Relaxed structures: Hf4TiN5

Films of Hf4TiN5 with (001) faces were cut to different thicknesses. Each has the bulk's composition, and bare surfaces. The in-plane lattice was held at the bulk's, and all atoms relaxed.

The (001) surface of Hf4TiN5 (I4/m), 4.5 Å film, relaxed in r2SCAN:
20
Lattice="7.0844 0 0 0 7.0844 0 0 0 15.2294" pbc="T T F"
N 0 0 6.315
Hf 2.107 0.73 6.538
N 4.25 1.429 6.524
Hf 6.355 2.107 6.538
N 1.429 2.835 6.524
N 5.655 4.25 6.524
Hf 0.73 4.977 6.538
N 2.835 5.655 6.524
Hf 4.977 6.355 6.538
Ti 3.542 3.542 6.705
Ti 0 0 8.525
N 2.113 0.707 8.705
Hf 4.272 1.435 8.692
N 6.377 2.113 8.705
Hf 1.435 2.813 8.692
Hf 5.649 4.272 8.692
N 0.707 4.971 8.705
Hf 2.813 5.649 8.692
N 4.971 6.377 8.705
N 3.542 3.542 8.915

The (001) surface of Hf4TiN5 (I4/m), 4.5 Å film, relaxed in PBEsol:
20
Lattice="7.0419 0 0 0 7.0419 0 0 0 15.2294" pbc="T T F"
N 0 0 6.355
Hf 2.103 0.725 6.549
N 4.221 1.432 6.514
Hf 6.317 2.103 6.549
N 1.432 2.821 6.514
N 5.61 4.221 6.514
Hf 0.725 4.939 6.549
N 2.821 5.61 6.514
Hf 4.939 6.317 6.549
Ti 3.521 3.521 6.702
Ti 0 0 8.528
N 2.089 0.7 8.715
Hf 4.246 1.418 8.681
N 6.342 2.089 8.715
Hf 1.418 2.796 8.681
Hf 5.624 4.246 8.681
N 0.7 4.953 8.715
Hf 2.796 5.624 8.681
N 4.953 6.342 8.715
N 3.521 3.521 8.874

The (001) surface of Hf4TiN5 (I4/m), 6.7 Å film, relaxed in r2SCAN:
30
Lattice="7.0844 0 0 0 7.0844 0 0 0 17.4589" pbc="T T F"
N 0 0 6.396
N 4.252 1.415 6.412
N 1.415 2.832 6.412
N 5.67 4.252 6.412
N 2.832 5.67 6.412
Hf 2.125 0.741 6.607
Hf 6.343 2.125 6.607
Hf 0.741 4.96 6.607
Hf 4.96 6.343 6.607
Ti 3.542 3.542 6.718
Ti 0 0 8.729
N 2.104 0.695 8.729
Hf 4.249 1.438 8.729
N 6.389 2.104 8.729
Hf 1.438 2.835 8.729
N 3.542 3.542 8.729
Hf 5.647 4.249 8.729
N 0.695 4.98 8.729
Hf 2.835 5.647 8.729
N 4.98 6.389 8.729
Ti 3.542 3.542 10.74
Hf 2.125 0.741 10.852
Hf 6.343 2.125 10.852
Hf 0.741 4.96 10.852
Hf 4.96 6.343 10.852
N 4.252 1.415 11.047
N 1.415 2.832 11.047
N 5.67 4.252 11.047
N 2.832 5.67 11.047
N 0 0 11.063

The (001) surface of Hf4TiN5 (I4/m), 6.7 Å film, relaxed in PBEsol:
30
Lattice="7.0419 0 0 0 7.0419 0 0 0 17.4589" pbc="T T F"
N 0 0 6.411
N 4.223 1.421 6.422
N 1.421 2.819 6.422
N 5.621 4.223 6.422
N 2.819 5.621 6.422
Hf 2.112 0.731 6.616
Hf 6.311 2.112 6.616
Hf 0.731 4.93 6.616
Hf 4.93 6.311 6.616
Ti 3.521 3.521 6.723
Ti 0 0 8.729
N 2.085 0.693 8.729
Hf 4.224 1.422 8.729
N 6.349 2.085 8.729
Hf 1.422 2.818 8.729
N 3.521 3.521 8.729
Hf 5.619 4.224 8.729
N 0.693 4.957 8.729
Hf 2.818 5.619 8.729
N 4.957 6.349 8.729
Ti 3.521 3.521 10.736
Hf 2.112 0.731 10.843
Hf 6.311 2.112 10.843
Hf 0.731 4.93 10.843
Hf 4.93 6.311 10.843
N 0 0 11.048
N 4.223 1.421 11.037
N 1.421 2.819 11.037
N 5.621 4.223 11.037
N 2.819 5.621 11.037

The (001) surface of Hf4TiN5 (I4/m), 8.9 Å film, relaxed in r2SCAN:
40
Lattice="7.0844 0 0 0 7.0844 0 0 0 19.6883" pbc="T T F"
N 0 0 6.424
N 4.25 1.411 6.453
N 1.411 2.835 6.453
N 5.674 4.25 6.453
N 2.835 5.674 6.453
Hf 2.136 0.762 6.574
Hf 6.322 2.136 6.574
Hf 0.762 4.948 6.574
Hf 4.948 6.322 6.574
Ti 3.542 3.542 6.729
N 2.104 0.693 8.634
N 6.391 2.104 8.634
N 0.693 4.98 8.634
N 4.98 6.391 8.634
N 3.542 3.542 8.724
Hf 4.265 1.433 8.788
Hf 1.433 2.819 8.788
Hf 5.652 4.265 8.788
Hf 2.819 5.652 8.788
Ti 0 0 8.864
Ti 3.542 3.542 10.824
Hf 2.109 0.723 10.901
Hf 6.362 2.109 10.901
Hf 0.723 4.975 10.901
Hf 4.975 6.362 10.901
N 0 0 10.964
N 4.235 1.438 11.054
N 1.438 2.849 11.054
N 5.646 4.235 11.054
N 2.849 5.646 11.054
Ti 0 0 12.959
Hf 4.305 1.406 13.114
Hf 1.406 2.78 13.114
Hf 5.679 4.305 13.114
Hf 2.78 5.679 13.114
N 2.132 0.707 13.235
N 6.377 2.132 13.235
N 0.707 4.953 13.235
N 4.953 6.377 13.235
N 3.542 3.542 13.264

The (001) surface of Hf4TiN5 (I4/m), 8.9 Å film, relaxed in PBEsol:
40
Lattice="7.0419 0 0 0 7.0419 0 0 0 19.6883" pbc="T T F"
N 0 0 6.452
N 4.221 1.42 6.468
N 1.42 2.821 6.468
N 5.622 4.221 6.468
N 2.821 5.622 6.468
Hf 2.12 0.741 6.595
Hf 6.301 2.12 6.595
Hf 0.741 4.922 6.595
Hf 4.922 6.301 6.595
Ti 3.521 3.521 6.731
N 2.086 0.691 8.675
N 6.351 2.086 8.675
N 0.691 4.956 8.675
N 4.956 6.351 8.675
Ti 0 0 8.812
Hf 4.233 1.424 8.773
Hf 1.424 2.809 8.773
N 3.521 3.521 8.759
Hf 5.618 4.233 8.773
Hf 2.809 5.618 8.773
N 0 0 10.929
Hf 2.097 0.712 10.915
Hf 6.33 2.097 10.915
Ti 3.521 3.521 10.876
Hf 0.712 4.945 10.915
Hf 4.945 6.33 10.915
N 4.212 1.435 11.013
N 1.435 2.83 11.013
N 5.607 4.212 11.013
N 2.83 5.607 11.013
Ti 0 0 12.958
Hf 4.262 1.401 13.093
Hf 1.401 2.78 13.093
Hf 5.641 4.262 13.093
Hf 2.78 5.641 13.093
N 2.101 0.7 13.221
N 6.342 2.101 13.221
N 3.521 3.521 13.236
N 0.7 4.941 13.221
N 4.941 6.342 13.221
